Relaxed structures: WTiO4

Films of WTiO4 with (100) faces were cut to different thicknesses. Each has the bulk's composition, and bare surfaces. Indices refer to the conventional cell of the ordered crystal (Pmma). The in-plane lattice was held at the bulk's, and all atoms relaxed.

WTiO4 (Pmma), relaxed in WC (SIESTA):
{"group": "Pmma", "cell": {"a": 3.947, "b": 3.838, "c": 8.979}, "sites": [["O", "2e", 0.25, 0, 0.3732], ["O", "2e", 0.25, 0, 0.8979], ["O", "2f", 0.25, 0.5, 0.1612], ["O", "2f", 0.25, 0.5, 0.6195], ["Ti", "2e", 0.25, 0, 0.1083], ["W", "2f", 0.25, 0.5, 0.3855]]}

The (100) surface of WTiO4 (Pmma), 3.9 Å film, relaxed in PBEsol (our DFT code):
12
Lattice="3.8272 0 0 0 8.9579 0 0 0 14.9665" pbc="T T F"
O 1.914 1.407 6.152
O 1.914 5.222 6.37
O 0 3.174 6.486
O 0 8.194 6.521
Ti 0 1.114 6.729
W 1.914 3.256 6.823
W 1.914 5.702 8.144
Ti 0 7.844 8.237
O 0 0.764 8.446
O 0 5.784 8.48
O 1.914 3.736 8.597
O 1.914 7.55 8.815

The (100) surface of WTiO4 (Pmma), 3.9 Å film, relaxed in WC (SIESTA):
12
Lattice="3.8375 0 0 0 8.9796 0 0 0 14.9665" pbc="T T F"
O 1.919 1.404 6.148
O 1.919 5.235 6.361
O 0 3.18 6.472
O 0 8.208 6.519
Ti 0 1.111 6.721
W 1.919 3.263 6.823
W 1.919 5.717 8.144
Ti 0 7.868 8.246
O 0 0.771 8.447
O 0 5.8 8.495
O 1.919 3.744 8.605
O 1.919 7.576 8.819

The (100) surface of WTiO4 (Pmma), 5.9 Å film, relaxed in PBEsol (our DFT code):
18
Lattice="3.8272 0 0 0 8.9579 0 0 0 16.933" pbc="T T F"
O 1.914 1.377 5.881
O 0 3.195 6.391
Ti 0 1.052 6.582
W 1.914 3.213 6.631
O 0 8.257 6.587
O 1.914 5.179 6.808
O 0 1.051 8.467
O 1.914 3.249 8.467
O 0 5.898 8.467
W 1.914 5.966 8.467
Ti 0 7.909 8.467
O 1.914 7.914 8.467
O 1.914 5.179 10.125
W 1.914 3.213 10.302
O 0 8.257 10.346
Ti 0 1.052 10.351
O 0 3.195 10.542
O 1.914 1.377 11.052

The (100) surface of WTiO4 (Pmma), 5.9 Å film, relaxed in WC (SIESTA):
18
Lattice="3.8375 0 0 0 8.9796 0 0 0 16.933" pbc="T T F"
O 1.919 1.374 5.886
O 0 3.2 6.369
Ti 0 1.051 6.576
W 1.919 3.232 6.621
O 0 8.271 6.581
O 1.919 5.198 6.791
O 0 1.055 8.467
O 1.919 3.25 8.467
O 0 5.913 8.467
W 1.919 5.982 8.467
Ti 0 7.928 8.467
O 1.919 7.937 8.467
O 1.919 5.198 10.142
W 1.919 3.232 10.313
Ti 0 1.051 10.357
O 0 8.271 10.352
O 0 3.2 10.564
O 1.919 1.374 11.047

The (100) surface of WTiO4 (Pmma), 7.9 Å film, relaxed in PBEsol (our DFT code):
24
Lattice="3.8272 0 0 0 8.9579 0 0 0 18.8995" pbc="T T F"
O 1.914 1.342 5.967
O 1.914 5.24 6.34
O 0 3.135 6.39
O 0 8.17 6.568
Ti 0 1.074 6.66
W 1.914 3.152 6.677
W 1.914 5.605 8.108
Ti 0 7.826 8.314
O 0 0.815 8.449
O 0 5.723 8.384
O 1.914 3.658 8.507
O 1.914 7.516 8.612
O 1.914 1.442 10.287
O 1.914 5.3 10.392
O 0 3.235 10.515
O 0 8.143 10.451
Ti 0 1.132 10.586
W 1.914 3.353 10.791
W 1.914 5.806 12.223
Ti 0 7.884 12.239
O 0 0.787 12.331
O 0 5.823 12.51
O 1.914 3.718 12.56
O 1.914 7.616 12.932
